Tetragonal LaNbS4 from first principles

This crystal was built from LaNbO4 (I41/a) by replacing O by S.

How was it computed?
Our DFT code relaxed the cell in r2SCAN, with our DFT code's soft PAW datasets, plane waves to 500 eV, Gaussian smearing of 0.02 eV. That geometry also served for G0W0@PBEsol (VASP). A copy was also relaxed with PBEsol (our DFT code).

Computing times, on virtual CPUs of a shared AMD EPYC server
Method | k-points | One run
r2SCAN (our DFT code) | 6×6×6 | 72 s on 1 CPU
PBEsol (our DFT code) | 6×6×6 | 50 s on 1 CPU
TM (VASP) | 6×6×6 | not given
r2SCAN+D3(BJ) (our DFT code) | 6×6×6 | 45 s on 1 CPU
r2SCAN0 (VASP) | 3×3×3 | not given
HSE06 (our DFT code) | 3×3×3 | 44 s on 2 CPUs
G0W0@PBEsol (VASP) | 3×3×3 | not given
evGW@r2SCAN (VASP) | 2×2×2 | not given
One run is the wall time to compute the 12-atom cell from scratch, at fixed geometry with those k-points, plus any analysis of its bands, orbitals and charges, which differs between methods.

The G0W0@PBEsol gap is rough, as its basis and k-mesh aren't fully converged. The formation energy's elemental references include the S8 molecule.

What does the calculation predict?
Band gap (eV): r2SCAN gives 1.58, G0W0@PBEsol gives 2.32, PBEsol gives 1.21
Formation energy (eV/atom): r2SCAN gives −1.600, PBEsol gives −1.344
Volume per atom (Å³): r2SCAN gives 25.11, PBEsol gives 24.02
Mean static permittivity: r2SCAN gives 21.1
Harmonic-mean hole mass (m_e): r2SCAN gives 1.13, PBEsol gives 1.00
Long-wavelength refractive index: r2SCAN gives 2.76

In r2SCAN the valence edge is mainly S p; the conduction edge is mainly Nb d. evGW@r2SCAN tends to overestimate gaps. The self-consistent evGW@r2SCAN in the program VASP gives a band gap of 2.89 eV. r2SCAN0 typically makes a semiconductor's gap 0.7 eV too wide. The hybrid r2SCAN0 in the program VASP disagrees on the band gap, giving 3.02 eV.

What is known of its stability?
At 0 K, r2SCAN finds no imaginary vibration at the zone centre, though PBEsol finds it unstable against strain.

Where are the atoms?
The crystal is tetragonal, I41/a (No. 88, origin choice 1), with a = 6.443 Å, c = 14.521 Å. Its sites are S 16f (0.239, 0.349, 0.0834); Nb 4b (0, 0, 1/2); La 4a (0, 0, 0). La has 8 S at 2.98 to 3.03 Å; Nb has 4 S at 2.29 Å.